Relaxed structures: Nb2C

In Nb2C, every C atom was replaced by B, Si or Ge. Each began in the structure of Nb2C, and the atoms and the lattice relaxed within its symmetry.

Nb2B (P-3m1), relaxed in PBEsol (VASP):
{"group": "P-3m1", "cell": {"a": 3.157, "c": 4.981}, "sites": [["B", "1a", 0, 0, 0], ["Nb", "2d", "1/3", "2/3", 0.2623]]}

Nb2Si (P-3m1), relaxed in PBEsol (VASP):
{"group": "P-3m1", "cell": {"a": 3.337, "c": 5.353}, "sites": [["Nb", "2d", "1/3", "2/3", 0.3067], ["Si", "1a", 0, 0, 0]]}

Nb2Ge (P-3m1), relaxed in LDA (SIESTA):
{"group": "P-3m1", "cell": {"a": 3.314, "c": 5.538}, "sites": [["Ge", "1a", 0, 0, 0], ["Nb", "2d", "1/3", "2/3", 0.3197]]}

Nb2B (P-3m1), held on the lattice of Nb2C, relaxed in PBEsol (VASP):
{"group": "P-3m1", "cell": {"a": 3.108, "c": 4.945}, "sites": [["B", "1a", 0, 0, 0], ["Nb", "2d", "1/3", "2/3", 0.2646]]}
